Relaxed structures: Al7N2As5

In Al7N2As5, one As atom in 10 (site 3 of 3) was replaced by Si, Se or Te. All runs used one cell of 28 atoms, in which the atoms and the lattice relaxed.

Al7N2As5 (Cm), relaxed in r2SCAN (VASP):
{"group": "Cm", "cell": {"a": 6.409, "b": 26.532, "c": 3.739, "beta": 125.7}, "sites": [["Al", "2a", 0.0329, 0, 0.0325], ["Al", "4b", 0.0323, 0.2974, 0.0324], ["Al", "4b", 0.0374, 0.4158, 0.0374], ["Al", "4b", 0.4274, 0.3539, 0.9275], ["As", "2a", 0.2472, 0.5, 0.2469], ["As", "4b", 0.2432, 0.2143, 0.2433], ["As", "4b", 0.2498, 0.0798, 0.2498], ["N", "4b", 0.2448, 0.3561, 0.2449]]}

Al7N2As5 (started in Cm), relaxed in PBEsol (VASP) (doubtful: it relaxed to a cell whose proportions differ from the given one's by over 8%):
{"group": "Imm2", "cell": {"a": 3.731, "b": 26.606, "c": 5.196}, "sites": [["Al", "2a", 0, 0, 0.0378], ["Al", "4d", 0, 0.1464, 0.9226], ["Al", "4d", 0, 0.2977, 0.0328], ["Al", "4d", 0, 0.4155, 0.0404], ["As", "2b", 0, 0.5, 0.2457], ["As", "4d", 0, 0.0804, 0.249], ["As", "4d", 0, 0.2144, 0.2411], ["N", "4d", 0, 0.356, 0.2473]]}

Si substituting for As (site 3 of 3) in Al7N2As5 (Cm), 1 in 10, spin-polarized, relaxed in r2SCAN (VASP):
28
Lattice="-3.6548 0 -5.2961 -3.6547 0 5.2961 1.8274 13.2836 2.648" pbc="T T T"
Al -3.716 0 -5.058
As -3.642 2.141 -3.987
Al -1.829 5.388 -2.475
Al -1.828 2.231 -2.405
Si -1.828 0 -1.406
N -1.828 3.852 -1.353
As -1.828 7.588 -1.387
As -5.48 0 -1.331
As -1.814 11.142 -1.339
Al -3.645 3.882 -0.386
Al -3.592 0 0.242
Al -3.654 7.905 0.176
Al -0.002 7.895 0.173
Al -3.653 11.042 0.198
Al -0.001 11.053 0.243
As -3.667 2.144 1.312
As -3.654 5.703 1.263
As -0.001 5.695 1.261
N -0.001 9.431 1.295
N -3.654 9.458 1.29
Al -5.493 9.405 2.261
Al -1.817 9.402 2.262
Al -1.826 2.241 2.846
Al -1.827 5.378 2.824
N -1.827 3.826 3.938
As -1.827 7.581 3.911
As -1.84 11.14 3.96
Al -3.665 3.878 4.909

Si substituting for As (site 3 of 3) in Al7N2As5 (Cm), 1 in 10, spin-polarized, relaxed in PBEsol (VASP) (doubtful: it relaxed to a cell whose proportions differ from the given one's by over 8%):
28
Lattice="-3.6439 0 -5.2957 -3.6439 0 5.2957 1.822 13.3112 2.6478" pbc="T T T"
Al -3.718 0 -5.039
As -3.63 2.159 -3.986
Al -1.823 5.389 -2.474
Al -1.823 2.239 -2.39
Si -1.823 0 -1.415
As -1.822 7.6 -1.401
As -5.466 0 -1.32
N -1.822 3.86 -1.343
As -1.808 11.152 -1.339
Al -3.635 3.892 -0.405
Al -3.643 7.937 0.177
Al -0.001 7.922 0.174
Al -3.643 11.069 0.213
Al -3.57 0 0.258
Al -0.001 11.073 0.257
As -3.643 5.721 1.248
As 0 5.711 1.247
As -3.658 2.162 1.31
N -3.644 9.481 1.301
N 0 9.451 1.305
Al -5.474 9.424 2.242
Al -1.813 9.419 2.243
Al -1.821 5.375 2.824
Al -1.821 2.242 2.861
N -1.822 3.831 3.949
As -1.821 7.59 3.895
As -1.836 11.149 3.958
Al -3.652 3.888 4.89

Se substituting for As (site 3 of 3) in Al7N2As5 (Cm), 1 in 10, relaxed in r2SCAN (VASP):
28
Lattice="-3.7435 0 -5.1618 -3.7435 0 5.1618 1.8717 13.3747 2.5809" pbc="T T T"
Al -3.684 0 -4.959
As -3.761 2.137 -3.882
Al -1.871 2.367 -2.423
Al -1.868 5.462 -2.389
As -5.617 0 -1.353
Se -1.872 0 -1.305
N -1.87 3.879 -1.306
As -1.87 7.674 -1.316
As -1.889 11.238 -1.301
Al -3.754 3.926 -0.404
Al -3.806 0 0.201
Al -3.745 7.935 0.184
Al 0.004 7.913 0.192
Al 0 11.008 0.158
Al -3.744 11.084 0.222
As -3.727 2.139 1.277
As -3.744 5.714 1.259
As 0.002 5.701 1.265
N -3.745 9.507 1.276
N 0.002 9.496 1.274
Al -1.882 9.449 2.177
Al -5.605 9.454 2.177
Al -1.873 2.291 2.803
Al -1.874 5.44 2.765
As -1.872 7.66 3.84
N -1.873 3.868 3.857
As -1.855 11.236 3.858
Al -3.733 3.921 4.758

Se substituting for As (site 3 of 3) in Al7N2As5 (Cm), 1 in 10, relaxed in PBEsol (VASP) (doubtful: it relaxed to a cell whose proportions differ from the given one's by over 8%):
28
Lattice="-3.7441 0 -5.1474 -3.7445 0 5.1477 1.8721 13.3925 2.5737" pbc="T T T"
Al -3.682 0 -4.935
As -3.765 2.153 -3.875
Al -1.872 2.363 -2.411
Al -1.869 5.459 -2.378
As -5.617 0 -1.362
Se -1.872 0 -1.308
N -1.871 3.878 -1.291
As -1.871 7.681 -1.316
As -1.893 11.239 -1.301
Al -3.754 3.938 -0.421
Al -3.806 0 0.212
Al 0.003 7.934 0.196
Al -3.747 7.952 0.188
Al 0 11.03 0.163
Al -3.745 11.095 0.232
As -3.724 2.155 1.271
As -3.745 5.723 1.253
As 0.001 5.711 1.258
N -3.745 9.518 1.286
N 0.001 9.515 1.283
Al -5.608 9.459 2.152
Al -1.882 9.455 2.152
Al -1.873 2.297 2.806
Al -1.875 5.441 2.761
As -1.873 7.669 3.826
As -1.851 11.238 3.844
N -1.873 3.875 3.86
Al -3.736 3.933 4.726

Te substituting for As (site 3 of 3) in Al7N2As5 (Cm), 1 in 10, relaxed in r2SCAN (VASP):
28
Lattice="-3.7672 0 -5.1752 -3.7675 0 5.1754 1.8836 13.4834 2.5876" pbc="T T T"
Al -3.616 0 -4.88
As -3.792 2.189 -3.897
Al -1.884 2.51 -2.481
Al -1.878 5.553 -2.397
As -5.652 0 -1.348
Te -1.883 0 -1.342
N -1.88 3.976 -1.315
As -1.883 7.75 -1.314
As -1.908 11.294 -1.309
Al -3.769 3.986 -0.413
Al 0 10.973 0.106
Al 0.006 7.93 0.19
Al -3.772 8 0.182
Al -3.768 11.162 0.234
Al -3.919 0 0.294
As -3.743 2.196 1.275
As 0 5.733 1.274
As -3.766 5.773 1.262
N 0.003 9.507 1.272
N -3.77 9.573 1.277
Al -5.65 9.513 2.171
Al -1.886 9.498 2.174
Al -1.885 2.321 2.822
Al -1.888 5.483 2.769
N -1.887 3.91 3.864
As -1.883 7.71 3.85
As -1.86 11.287 3.862
Al -3.766 3.97 4.759

Te substituting for As (site 3 of 3) in Al7N2As5 (Cm), 1 in 10, relaxed in PBEsol (VASP) (doubtful: it relaxed to a cell whose proportions differ from the given one's by over 8%):
28
Lattice="-3.7662 0 -5.1546 -3.7671 0 5.1552 1.8831 13.5056 2.5773" pbc="T T T"
Al -3.61 0 -4.845
As -3.798 2.205 -3.887
Al -1.883 2.514 -2.471
Al -1.877 5.557 -2.381
As -5.65 0 -1.354
Te -1.882 0 -1.347
N -1.879 3.98 -1.298
As -1.883 7.765 -1.31
As -1.915 11.301 -1.309
Al -3.768 3.999 -0.432
Al 0 10.992 0.106
Al 0.006 7.948 0.196
Al -3.773 8.021 0.186
Al -3.767 11.181 0.247
Al -3.921 0 0.308
As -3.735 2.212 1.264
As 0 5.74 1.267
As -3.767 5.785 1.254
N 0.004 9.526 1.28
N -3.77 9.589 1.286
Al -5.651 9.524 2.143
Al -1.885 9.507 2.146
Al -1.884 2.325 2.825
Al -1.89 5.484 2.764
As -1.884 7.721 3.831
As -1.852 11.293 3.841
N -1.887 3.916 3.863
Al -3.768 3.982 4.72
